Hexagonal ZrPd2Zn from first principles

This crystal was modelled from ZrCu2Ga (P63/mmc) by replacing Cu by Pd, then replacing Ga by Zn.

VASP relaxed the cell in r2SCAN, with PBE PAW potentials (Zn, Zr_sv, Pd), a 450 eV cutoff, Gaussian smearing of 0.1 eV. A copy was also relaxed with PBEsol (VASP) and the machine-learned potential PET-OMAD-S.

Computing times, on virtual CPUs of a shared Intel Xeon server
Method | k-points | One run
r2SCAN (VASP) | 11×11×5 | not given
r2SCAN (GPAW) | 11×11×5 | 18 min on 8 CPUs
PBEsol (VASP) | 11×11×5 | not given
MVS (VASP) | 11×11×5 | not given
SCAN (VASP) | 11×11×5 | not given
PET-OMAD-S | n/a | under 1 s on 1 CPU
One run is the wall time to compute the 8-atom cell from scratch, at fixed geometry with those k-points, plus any analysis of its bands, orbitals and charges, which differs between methods.

The density of states is a broadened average over interpolated bands, and can be 20% or more from the value at the Fermi level itself. The k-mesh alone can make changes of about 3% in the density of states, so its trend here is hardly resolved.

data_ZrPd2Zn
_symmetry_space_group_name_H-M 'P63/mmc'
_symmetry_Int_Tables_number 194
_cell_length_a 4.285
_cell_length_b 4.285
_cell_length_c 8.546
_cell_angle_alpha 90
_cell_angle_beta 90
_cell_angle_gamma 120
loop_
_atom_site_label
_atom_site_fract_x
_atom_site_fract_y
_atom_site_fract_z
Pd1 0.6667 0.3333 0.0879
Zn1 0 0 0
Zr1 0.3333 0.6667 0.25

Property | Method and value
Formation energy (eV/atom) | r2SCAN gives −0.685, PBEsol gives −0.656, PET-OMAD-S gives −0.673
Volume per atom (Å³) | r2SCAN gives 16.99, PBEsol gives 16.61, PET-OMAD-S gives 16.60
Bulk modulus (GPa) | PET-OMAD-S gives 143
Density of states within 0.4 eV of E_F (states/eV per atom) | r2SCAN gives 0.53, PBEsol gives 0.55

It has no band gap in r2SCAN, and the states at the Fermi level are mainly Zr d, Pd d and Pd p.

At 0 K, PET-OMAD-S finds no imaginary vibration in a supercell of 32 atoms.